Relaxed structures: RuCoNiGe6

Shear strain was applied to RuCoNiGe6 between [1-100] and [0001]. The strain is the decrease of the right angle between them, in hundredths of a radian. Only the atoms relaxed in the strained cells.

RuCoNiGe6 (P3m1), +1.8% shear strain between [1-100] and [0001], relaxed in PBEsol (VASP):
{"group": "Cm", "cell": {"a": 6.962, "b": 4.02, "c": 9.943, "beta": 91.03}, "sites": [["Co", "2a", 0.4996, 0.5, 0.9911], ["Ge", "2a", 0.0007, 0, 0.7525], ["Ge", "2a", 0.1658, 0.5, 0.5909], ["Ge", "2a", 0.1671, 0.5, 0.0762], ["Ge", "2a", 0.3319, 0, 0.9214], ["Ge", "2a", 0.3352, 0, 0.425], ["Ge", "2a", 0.4994, 0.5, 0.2322], ["Ni", "2a", 0.333, 0, 0.6739], ["Ru", "2a", 0.1672, 0.5, 0.3368]]}

RuCoNiGe6 (P3m1), +3.6% shear strain between [1-100] and [0001], relaxed in PBEsol (VASP):
{"group": "Cm", "cell": {"a": 6.963, "b": 4.02, "c": 9.944, "beta": 92.06}, "sites": [["Co", "2a", 0.4994, 0.5, 0.991], ["Ge", "2a", 0.0014, 0, 0.7524], ["Ge", "2a", 0.1651, 0.5, 0.591], ["Ge", "2a", 0.1676, 0.5, 0.0763], ["Ge", "2a", 0.3306, 0, 0.9214], ["Ge", "2a", 0.337, 0, 0.4248], ["Ge", "2a", 0.4987, 0.5, 0.2322], ["Ni", "2a", 0.3328, 0, 0.6739], ["Ru", "2a", 0.1675, 0.5, 0.3369]]}

RuCoNiGe6 (P3m1), +5.4% shear strain between [1-100] and [0001], relaxed in PBEsol (VASP):
{"group": "Cm", "cell": {"a": 6.965, "b": 4.02, "c": 9.946, "beta": 93.09}, "sites": [["Co", "2a", 0.4992, 0.5, 0.9909], ["Ge", "2a", 0.0021, 0, 0.7522], ["Ge", "2a", 0.1644, 0.5, 0.5912], ["Ge", "2a", 0.1682, 0.5, 0.0763], ["Ge", "2a", 0.3293, 0, 0.9217], ["Ge", "2a", 0.3386, 0, 0.4243], ["Ge", "2a", 0.4979, 0.5, 0.2324], ["Ni", "2a", 0.3327, 0, 0.6739], ["Ru", "2a", 0.1677, 0.5, 0.3371]]}
